Tetragonal NaSbHf2O6 from first principles

This crystal was derived from NaBiHf2O6 (I-42m; itself made from SrTiO3 by substitution) by replacing Bi by Sb.

We optimised the atoms and lattice with plane-wave PBEsol in VASP, keeping the symmetry. For comparison we relaxed it with the machine-learned potential PET-OMat-S.

Computing times, on virtual CPUs of a shared server
Method | k-points | One run
PBEsol (VASP) | 6×6×6 | 2.1 min on 1 CPU
PET-OMat-S | n/a | under 1 s on 1 CPU
One run is the wall time to compute the 10-atom cell from scratch, at fixed geometry with those k-points, plus any analysis of its bands, orbitals and charges, which differs between methods.

A machine-learned potential finds that this structure, once disturbed, distorts and gains at least 112 meV per atom. Spin-orbit coupling is left out of the properties listed below, though the crystal holds Sb.

{"space_group": "I-42m (No. 121)", "abc_angstrom": [5.579, 5.579, 8.203], "angles": [90, 90, 90], "sites": [["O", "8i", 0.3246, 0.3246, 0.2262], ["O", "4c", 0, 0.5, 0], ["Na", "2a", 0, 0, 0], ["Hf", "4d", 0, 0.5, 0.25], ["Sb", "2b", 0, 0, 0.5]]}

Sb has 8 O at 2.31 to 2.79 Å.

Band gap (eV): PBEsol gives 1.83
Formation energy (eV/atom): PBEsol gives −2.676
Volume per atom (Å³): PBEsol gives 12.77, PET-OMat-S gives 13.16
Harmonic-mean electron mass (m_e): PBEsol gives 0.477
Harmonic-mean hole mass (m_e): PBEsol gives 1.67

In PBEsol the gap is direct; the valence edge is mainly O p and Sb s; the conduction edge is mainly Sb p.

At 0 K, PET-OMat-S finds it unstable, with imaginary vibration at the zone centre (down to 179i cm⁻¹).